YScSeS (Cm)

YScSeS was modelled from Sc2SeS (R3m) by replacing 50% of the Sc by Y in an ordered pattern.

How was it computed?
Structure relaxed by r2SCAN in our DFT code. Relaxed separately: the hybrid HSE06 (our DFT code) and PBEsol (our DFT code).

Computing times, on virtual CPUs of a shared Intel Xeon server
Method | k-points | One run
r2SCAN (our DFT code) | 6×6×5 | 2.7 min on 2 CPUs
PBEsol (our DFT code) | 6×6×5 | 3.4 min on 1 CPU
rMS-RPBEl (VASP) | 6×6×5 | not given
r2SCAN+rVV10 (our DFT code) | 6×6×5 | 1.9 min on 2 CPUs
HSE06 (our DFT code) | 6×6×5 | 2.8 min on 8 CPUs
HISS (our DFT code) | 6×6×5 | 3.1 min on 8 CPUs
One run is the wall time to compute the 12-atom cell from scratch, at fixed geometry with those k-points, plus any analysis of its bands, orbitals and charges, which differs between methods.

The formation energy's elemental references include the S8 molecule. HSE06 tends to make a metal's bands too wide and its moments too large, so a GGA is often nearer to measurement. The density of states is a broadened average over interpolated bands, and can be 20% or more from the value at the Fermi level itself.

Where are the atoms?
The crystal is monoclinic (Cm). Its primitive cell in extended XYZ format, in Å:
12
Lattice="-5.7135 3.3027 -0.0029 5.7101 3.2967 0.0058 -1.9084 -1.1018 -6.6748" pbc="T T T"
S -1.847 1.104 -5.281
S -0.108 4.338 -5.271
S 1.935 1.147 -5.278
Sc -1.906 -1.083 -6.665
Sc 0.011 2.19 -6.662
Sc -1.939 3.281 -3.744
Y -1.925 3.29 -0.006
Y -5.69 3.285 -3.691
Y 1.898 3.328 -3.686
Se -1.895 1.083 -1.796
Se 0.005 4.404 -1.774
Se 1.893 1.116 -1.793

What does the calculation predict?
Property | r2SCAN | HSE06 | PBEsol
Formation energy (eV/atom) | −2.077 | −2.013 | −1.937
Volume per atom (Å³) | 20.96 | 20.71 | 20.17
Bulk modulus (GPa) | n/a | n/a | 95
Density of states within 0.4 eV of E_F (states/eV per atom) | 0.30 | 0.20 | 0.32
Shear modulus (GPa) | n/a | n/a | 56
Debye temperature from elasticity (K) | n/a | n/a | 406

It has no band gap in r2SCAN, and the states at the Fermi level are mainly Sc d and Y d. It has none in HSE06 or HISS either.

What is known of its stability?
At 0 K, r2SCAN finds no imaginary vibration at the zone centre. Its r2SCAN energy of mixing from Sc2SeS and Y2SeS in the R3m structure is +17 meV/atom.